Relaxed structures: Pt5Al3

In Pt5Al3, one Pt atom in 20 (next to 5 Al and 7 Pt) was replaced by Co, Ag or Ir. All runs used one cell of 32 atoms, in which the atoms and the lattice relaxed.

Co substituting for Pt (next to 5 Al and 7 Pt) in Pt5Al3 (Pbam), 1 in 20, relaxed in r2SCAN:
32
Lattice="-5.3909 0.0018 -3.9667 5.3909 -0.0018 -3.9667 0.0035 -10.7366 0" pbc="T T T"
Pt 1.578 -9.543 -5.965
Al 1.667 -6.886 -6.011
Pt -1.069 -6.559 -5.986
Pt 1.115 -4.214 -5.952
Al -1.704 -3.886 -5.972
Al 0.986 -1.485 -5.965
Pt -1.584 -1.139 -5.951
Al -0.973 -9.208 -5.945
Al -2.69 -10.707 -3.967
Al 2.697 -10.728 -3.967
Pt 5.379 -10.676 -3.967
Pt 3.133 -8.259 -3.967
Pt -2.394 -8.182 -3.967
Co -5.039 -7.93 -3.967
Pt 0.382 -7.871 -3.967
Al -5.355 -5.43 -3.967
Pt -2.659 -5.352 -3.967
Al 0.005 -5.386 -3.967
Pt 2.675 -5.412 -3.967
Pt -0.387 -2.891 -3.967
Pt 5.015 -2.881 -3.967
Pt -3.074 -2.481 -3.967
Pt 2.315 -2.491 -3.967
Pt 0.025 -0.005 -3.967
Pt 1.578 -9.543 -1.968
Al -0.973 -9.208 -1.988
Pt 1.115 -4.214 -1.981
Al -1.704 -3.886 -1.961
Al 0.986 -1.485 -1.969
Pt -1.584 -1.139 -1.983
Al 1.667 -6.886 -1.922
Pt -1.069 -6.559 -1.947

Co substituting for Pt (next to 5 Al and 7 Pt) in Pt5Al3 (Pbam), 1 in 20, relaxed in PBEsol:
32
Lattice="-5.3797 0.0053 -3.9509 5.3797 -0.0053 -3.9509 0.0105 -10.7056 0" pbc="T T T"
Al 1.656 -6.871 -5.988
Pt -1.078 -6.54 -5.958
Pt 1.579 -9.517 -5.94
Al -0.97 -9.179 -5.93
Pt 1.115 -4.198 -5.929
Al -1.688 -3.871 -5.946
Al 0.998 -1.483 -5.938
Pt -1.573 -1.142 -5.928
Al -2.675 -10.68 -3.951
Pt 0.029 -10.703 -3.951
Al 2.699 -10.7 -3.951
Pt 5.378 -10.651 -3.951
Pt -2.391 -8.153 -3.951
Pt 3.111 -8.217 -3.951
Co -5.035 -7.908 -3.951
Pt 0.371 -7.86 -3.951
Al -5.35 -5.409 -3.951
Al 0.002 -5.366 -3.951
Pt 2.668 -5.397 -3.951
Pt -2.66 -5.338 -3.951
Pt -0.359 -2.856 -3.951
Pt 5.03 -2.854 -3.951
Pt -3.043 -2.494 -3.951
Pt 2.336 -2.508 -3.951
Pt 1.579 -9.517 -1.962
Al -0.97 -9.179 -1.972
Pt 1.115 -4.198 -1.973
Al -1.688 -3.871 -1.956
Al 0.998 -1.483 -1.964
Pt -1.573 -1.142 -1.974
Al 1.656 -6.871 -1.914
Pt -1.078 -6.54 -1.944

Ag substituting for Pt (next to 5 Al and 7 Pt) in Pt5Al3 (Pbam), 1 in 20, relaxed in r2SCAN:
32
Lattice="-5.4316 0.0142 -3.984 5.4316 -0.0142 -3.984 0.0281 -10.7957 0" pbc="T T T"
Pt 1.613 -9.644 -5.965
Pt -1.049 -6.528 -5.983
Pt 1.133 -4.24 -5.962
Al -1.718 -3.88 -5.965
Al 0.988 -1.509 -5.999
Pt -1.599 -1.159 -5.967
Al -1.005 -9.319 -5.917
Al 1.816 -6.898 -5.906
Al -2.719 -10.781 -3.984
Pt 5.401 -10.765 -3.984
Pt -2.328 -8.253 -3.984
Pt 3.135 -8.337 -3.984
Ag -5.036 -7.934 -3.984
Pt 0.4 -7.901 -3.984
Pt -2.773 -5.433 -3.984
Al 0.02 -5.403 -3.984
Pt 2.771 -5.38 -3.984
Al 5.436 -5.347 -3.984
Pt -0.386 -2.923 -3.984
Pt 5.062 -2.883 -3.984
Pt -3.088 -2.509 -3.984
Pt 2.33 -2.499 -3.984
Pt 0.019 -0.036 -3.984
Al 2.71 -0.021 -3.984
Al -1.005 -9.319 -2.051
Al 1.816 -6.898 -2.062
Pt 1.613 -9.644 -2.003
Pt -1.049 -6.528 -1.985
Pt 1.133 -4.24 -2.006
Al -1.718 -3.88 -2.003
Al 0.988 -1.509 -1.969
Pt -1.599 -1.159 -2.001

Ag substituting for Pt (next to 5 Al and 7 Pt) in Pt5Al3 (Pbam), 1 in 20, relaxed in PBEsol:
32
Lattice="-5.4141 0.0146 -3.9699 5.4141 -0.0146 -3.9699 0.029 -10.7595 0" pbc="T T T"
Pt -1.055 -6.514 -5.961
Al 0.997 -1.505 -5.975
Pt 1.606 -9.609 -5.943
Al -1.008 -9.281 -5.901
Al 1.79 -6.878 -5.896
Pt 1.133 -4.224 -5.942
Al -1.701 -3.865 -5.947
Pt -1.587 -1.16 -5.946
Al -2.707 -10.745 -3.97
Pt 5.391 -10.734 -3.97
Pt 3.107 -8.288 -3.97
Pt -2.341 -8.205 -3.97
Ag -5.038 -7.921 -3.97
Pt 0.381 -7.894 -3.97
Pt -2.746 -5.398 -3.97
Al 0.019 -5.385 -3.97
Pt 2.755 -5.37 -3.97
Al 5.421 -5.338 -3.97
Pt -0.364 -2.892 -3.97
Pt 5.063 -2.861 -3.97
Pt -3.061 -2.515 -3.97
Pt 2.341 -2.511 -3.97
Pt 0.015 -0.031 -3.97
Al 2.705 -0.021 -3.97
Pt 1.606 -9.609 -1.997
Al -1.008 -9.281 -2.038
Al 1.79 -6.878 -2.043
Pt -1.055 -6.514 -1.979
Pt 1.133 -4.224 -1.998
Al -1.701 -3.865 -1.993
Al 0.997 -1.505 -1.965
Pt -1.587 -1.16 -1.993

Ir substituting for Pt (next to 5 Al and 7 Pt) in Pt5Al3 (Pbam), 1 in 20, relaxed in r2SCAN:
32
Lattice="-5.4242 0.0044 -3.9659 5.4242 -0.0044 -3.9659 0.0087 -10.77 0" pbc="T T T"
Pt 1.612 -9.613 -5.957
Al -0.962 -9.243 -5.972
Al 1.688 -6.894 -5.981
Pt -1.134 -6.548 -5.955
Al -1.721 -3.892 -5.953
Pt -1.585 -1.15 -5.953
Pt 1.119 -4.218 -5.949
Al 0.999 -1.497 -5.943
Al -2.68 -10.767 -3.966
Pt 0.015 -10.752 -3.966
Al 2.735 -10.768 -3.966
Pt -2.327 -8.276 -3.966
Pt 3.095 -8.267 -3.966
Ir -5.041 -7.906 -3.966
Pt 0.389 -7.877 -3.966
Al -5.417 -5.413 -3.966
Pt -2.712 -5.384 -3.966
Al -0.016 -5.382 -3.966
Pt 2.682 -5.403 -3.966
Pt -0.372 -2.869 -3.966
Pt 5.048 -2.899 -3.966
Pt -3.084 -2.497 -3.966
Pt 2.345 -2.503 -3.966
Pt -5.391 -0.011 -3.966
Pt 1.612 -9.613 -1.975
Al -0.962 -9.243 -1.96
Al 1.688 -6.894 -1.951
Pt -1.134 -6.548 -1.977
Pt 1.119 -4.218 -1.983
Al -1.721 -3.892 -1.979
Al 0.999 -1.497 -1.989
Pt -1.585 -1.15 -1.979

Ir substituting for Pt (next to 5 Al and 7 Pt) in Pt5Al3 (Pbam), 1 in 20, relaxed in PBEsol:
32
Lattice="-5.4114 0.0044 -3.951 5.4114 -0.0044 -3.951 0.0086 -10.7378 0" pbc="T T T"
Al 1.675 -6.875 -5.956
Pt 1.602 -9.579 -5.934
Al -0.973 -9.216 -5.948
Pt -1.136 -6.533 -5.932
Pt 1.121 -4.2 -5.927
Al -1.704 -3.879 -5.93
Al 1.008 -1.494 -5.921
Pt -1.577 -1.152 -5.93
Pt 0.014 -10.721 -3.951
Al 2.727 -10.736 -3.951
Pt -2.341 -8.235 -3.951
Pt 3.067 -8.224 -3.951
Ir -5.048 -7.896 -3.951
Pt 0.368 -7.872 -3.951
Al -5.406 -5.394 -3.951
Pt -2.707 -5.368 -3.951
Al -0.015 -5.366 -3.951
Pt 2.679 -5.385 -3.951
Pt 5.058 -2.869 -3.951
Pt -0.351 -2.842 -3.951
Pt -3.056 -2.509 -3.951
Pt 2.36 -2.515 -3.951
Pt -5.381 -0.008 -3.951
Al -2.684 0.003 -3.951
Pt 1.602 -9.579 -1.968
Al -0.973 -9.216 -1.954
Pt -1.136 -6.533 -1.97
Pt 1.121 -4.2 -1.976
Al -1.704 -3.879 -1.972
Al 1.008 -1.494 -1.981
Pt -1.577 -1.152 -1.972
Al 1.675 -6.875 -1.946
